Relaxed structures: Cs2Tl2I3Cl3

Biaxial strain was applied to Cs2Tl2I3Cl3 in the (0001) plane. Positive strain is tensile. Indices refer to the conventional cell of the ordered crystal (R3m). The atoms and the rest of the lattice relaxed, so that the only stress is the imposed one.

Cs2Tl2I3Cl3 (R3m), unstable to distortion according to a learned potential, relaxed in PBEsol (GPAW):
{"group": "R3m", "cell": {"a": 8.296, "c": 20.081}, "sites": [["Cl", "9b", 0.0397, 0.5198, 0.753], ["Cs", "3a", 0, 0, 0.2283], ["Cs", "3a", 0, 0, 0.7545], ["I", "9b", 0.005, 0.5025, 0.2583], ["Tl", "3a", 0, 0, 0.0065], ["Tl", "3a", 0, 0, 0.4768]]}

Cs2Tl2I3Cl3 (R3m), -1% biaxial strain in the (0001) plane, relaxed in PBEsol (GPAW):
{"group": "R3m", "cell": {"a": 8.213, "c": 20.34}, "sites": [["Cl", "9b", 0.0381, 0.519, 0.7526], ["Cs", "3a", 0, 0, 0.2271], ["Cs", "3a", 0, 0, 0.7542], ["I", "9b", 0.0067, 0.5034, 0.259], ["Tl", "3a", 0, 0, 0.0063], ["Tl", "3a", 0, 0, 0.4773]]}

Cs2Tl2I3Cl3 (R3m), -0.5% biaxial strain in the (0001) plane, relaxed in PBEsol (GPAW):
{"group": "R3m", "cell": {"a": 8.255, "c": 20.205}, "sites": [["Cl", "9b", 0.0389, 0.5195, 0.7529], ["Cs", "3a", 0, 0, 0.2277], ["Cs", "3a", 0, 0, 0.7544], ["I", "9b", 0.0059, 0.5029, 0.2586], ["Tl", "3a", 0, 0, 0.0064], ["Tl", "3a", 0, 0, 0.477]]}

Cs2Tl2I3Cl3 (R3m), +0.5% biaxial strain in the (0001) plane, relaxed in PBEsol (GPAW):
{"group": "R3m", "cell": {"a": 8.338, "c": 19.953}, "sites": [["Cl", "9b", 0.0405, 0.5202, 0.7533], ["Cs", "3a", 0, 0, 0.2288], ["Cs", "3a", 0, 0, 0.7545], ["I", "9b", 0.004, 0.502, 0.2579], ["Tl", "3a", 0, 0, 0.0066], ["Tl", "3a", 0, 0, 0.4766]]}

Cs2Tl2I3Cl3 (R3m), +1% biaxial strain in the (0001) plane, relaxed in PBEsol (GPAW):
{"group": "R3m", "cell": {"a": 8.379, "c": 19.831}, "sites": [["Cl", "9b", 0.0412, 0.5206, 0.7535], ["Cs", "3a", 0, 0, 0.2294], ["Cs", "3a", 0, 0, 0.7545], ["I", "9b", 0.003, 0.5015, 0.2575], ["Tl", "3a", 0, 0, 0.0067], ["Tl", "3a", 0, 0, 0.4764]]}

Cs2Tl2I3Cl3 (R3m), +1% biaxial strain in the (0001) plane, other dimensions held, relaxed in PBEsol (GPAW):
{"group": "R3m", "cell": {"a": 8.379, "c": 20.078}, "sites": [["Cl", "9b", 0.0411, 0.5206, 0.7531], ["Cs", "3a", 0, 0, 0.2275], ["Cs", "3a", 0, 0, 0.754], ["I", "9b", 0.003, 0.5015, 0.2584], ["Tl", "3a", 0, 0, 0.0069], ["Tl", "3a", 0, 0, 0.4771]]}
